Relaxed structures: B2PSb

In B2PSb, every Sb atom was replaced by N or Bi. Each began in the structure of B2PSb, and the atoms and the lattice relaxed within its symmetry.

B2PSb (R3m), relaxed in LDA (GPAW):
{"group": "R3m", "cell": {"a": 3.423, "c": 16.848}, "sites": [["B", "3a", 0, 0, 0.5094], ["B", "3a", 0, 0, 0.9918], ["P", "3a", 0, 0, 0.6231], ["Sb", "3a", 0, 0, 0.1256]]}

B2PSb (R3m), relaxed in AM05 (SIESTA):
{"group": "R3m", "cell": {"a": 3.474, "c": 17.096}, "sites": [["B", "3a", 0, 0, 0.0082], ["B", "3a", 0, 0, 0.4906], ["P", "3a", 0, 0, 0.3768], ["Sb", "3a", 0, 0, 0.8744]]}

B2PN (R3m), relaxed in r2SCAN (VASP):
{"group": "R3m", "cell": {"a": 2.908, "c": 14.418}, "sites": [["B", "3a", 0, 0, 0.0123], ["B", "3a", 0, 0, 0.4898], ["N", "3a", 0, 0, 0.1222], ["P", "3a", 0, 0, 0.6256]]}

B2PN (R3m), relaxed in AM05 (SIESTA):
{"group": "R3m", "cell": {"a": 2.901, "c": 14.484}, "sites": [["B", "3a", 0, 0, 0.0136], ["B", "3a", 0, 0, 0.4888], ["N", "3a", 0, 0, 0.1225], ["P", "3a", 0, 0, 0.6251]]}

B2PBi (R3m), relaxed in r2SCAN (VASP):
{"group": "R3m", "cell": {"a": 3.543, "c": 17.526}, "sites": [["B", "3a", 0, 0, 0.5129], ["B", "3a", 0, 0, 0.9891], ["Bi", "3a", 0, 0, 0.1258], ["P", "3a", 0, 0, 0.6221]]}

B2PBi (R3m), relaxed in PBEsol (VASP):
{"group": "R3m", "cell": {"a": 3.523, "c": 17.459}, "sites": [["B", "3a", 0, 0, 0.011], ["B", "3a", 0, 0, 0.4869], ["Bi", "3a", 0, 0, 0.8746], ["P", "3a", 0, 0, 0.3774]]}

B2PBi (R3m), relaxed in LDA (GPAW):
{"group": "R3m", "cell": {"a": 3.495, "c": 17.299}, "sites": [["B", "3a", 0, 0, 0.5127], ["B", "3a", 0, 0, 0.9893], ["Bi", "3a", 0, 0, 0.1254], ["P", "3a", 0, 0, 0.6226]]}

B2PBi (R3m), relaxed in AM05 (SIESTA):
{"group": "R3m", "cell": {"a": 3.552, "c": 17.551}, "sites": [["B", "3a", 0, 0, 0.5126], ["B", "3a", 0, 0, 0.9892], ["Bi", "3a", 0, 0, 0.1255], ["P", "3a", 0, 0, 0.6227]]}

B2PBi (R3m), held on the lattice of B2PSb, relaxed in r2SCAN (VASP):
{"group": "R3m", "cell": {"a": 3.469, "c": 17.078}, "sites": [["B", "3a", 0, 0, 0.5129], ["B", "3a", 0, 0, 0.989], ["Bi", "3a", 0, 0, 0.1252], ["P", "3a", 0, 0, 0.6228]]}

B2PBi (R3m), held on the lattice of B2PSb, relaxed in PBEsol (VASP):
{"group": "R3m", "cell": {"a": 3.455, "c": 17.024}, "sites": [["B", "3a", 0, 0, 0.0111], ["B", "3a", 0, 0, 0.4869], ["Bi", "3a", 0, 0, 0.8752], ["P", "3a", 0, 0, 0.3768]]}

B2PBi (R3m), held on the lattice of B2PSb, relaxed in LDA (GPAW):
{"group": "R3m", "cell": {"a": 3.423, "c": 16.849}, "sites": [["B", "3a", 0, 0, 0.0109], ["B", "3a", 0, 0, 0.4872], ["Bi", "3a", 0, 0, 0.8751], ["P", "3a", 0, 0, 0.3767]]}

B2PBi (R3m), held on the lattice of B2PSb, relaxed in AM05 (SIESTA):
{"group": "R3m", "cell": {"a": 3.474, "c": 17.095}, "sites": [["B", "3a", 0, 0, 0.011], ["B", "3a", 0, 0, 0.4873], ["Bi", "3a", 0, 0, 0.8751], ["P", "3a", 0, 0, 0.3765]]}
